Relaxed structures: ZrPdSi

The crystal structure of ZrPdSi was changed from Pnma to P-62m or P63mc. The composition was held, and the atoms and the lattice relaxed within each structure's symmetry.

ZrPdSi (Pnma), relaxed in r2SCAN (VASP):
{"group": "Pnma", "cell": {"a": 6.643, "b": 3.896, "c": 7.617}, "sites": [["Pd", "4c", 0.1427, 0.25, 0.4384], ["Si", "4c", 0.2387, 0.75, 0.6227], ["Zr", "4c", 0.026, 0.25, 0.8195]]}

ZrPdSi (Pnma), relaxed in PBEsol (VASP):
{"group": "Pnma", "cell": {"a": 6.587, "b": 3.868, "c": 7.574}, "sites": [["Pd", "4c", 0.1428, 0.25, 0.439], ["Si", "4c", 0.2381, 0.75, 0.6232], ["Zr", "4c", 0.0265, 0.25, 0.8201]]}

ZrPdSi (Pnma), relaxed in MS0 (VASP):
{"group": "Pnma", "cell": {"a": 6.612, "b": 3.887, "c": 7.583}, "sites": [["Pd", "4c", 0.1415, 0.25, 0.4386], ["Si", "4c", 0.2375, 0.75, 0.6222], ["Zr", "4c", 0.0254, 0.25, 0.82]]}

ZrPdSi (P-62m), relaxed in PBEsol (VASP):
{"group": "P-62m", "cell": {"a": 6.596, "c": 3.854}, "sites": [["Pd", "3g", 0, 0.7473, 0.5], ["Si", "1a", 0, 0, 0], ["Si", "2d", "1/3", "2/3", 0.5], ["Zr", "3f", 0, 0.4141, 0]]}

ZrPdSi (P-62m), relaxed in MS0 (VASP):
{"group": "P-62m", "cell": {"a": 6.614, "c": 3.874}, "sites": [["Pd", "3g", 0, 0.7474, 0.5], ["Si", "1a", 0, 0, 0], ["Si", "2d", "1/3", "2/3", 0.5], ["Zr", "3f", 0, 0.4144, 0]]}

ZrPdSi (P-62m), relaxed in LDA (SIESTA):
{"group": "P-62m", "cell": {"a": 6.558, "c": 3.827}, "sites": [["Pd", "3g", 0, 0.7473, 0.5], ["Si", "1a", 0, 0, 0], ["Si", "2d", "1/3", "2/3", 0.5], ["Zr", "3f", 0, 0.4145, 0]]}

ZrPdSi (P63mc), relaxed in PBEsol (VASP):
{"group": "P6_3mc", "cell": {"a": 4.203, "c": 6.54}, "sites": [["Pd", "2b", "1/3", "2/3", 0.1897], ["Si", "2b", "1/3", "2/3", 0.7768], ["Zr", "2a", 0, 0, 0.0003]]}

ZrPdSi (P63mc), relaxed in MS0 (VASP):
{"group": "P6_3mc", "cell": {"a": 4.209, "c": 6.61}, "sites": [["Pd", "2b", "1/3", "2/3", 0.1871], ["Si", "2b", "1/3", "2/3", 0.7784], ["Zr", "2a", 0, 0, 0.0013]]}

ZrPdSi (P63mc), relaxed in LDA (SIESTA):
{"group": "P6_3mc", "cell": {"a": 4.182, "c": 6.489}, "sites": [["Pd", "2b", "1/3", "2/3", 0.1896], ["Si", "2b", "1/3", "2/3", 0.7774], ["Zr", "2a", 0, 0, 0.4998]]}
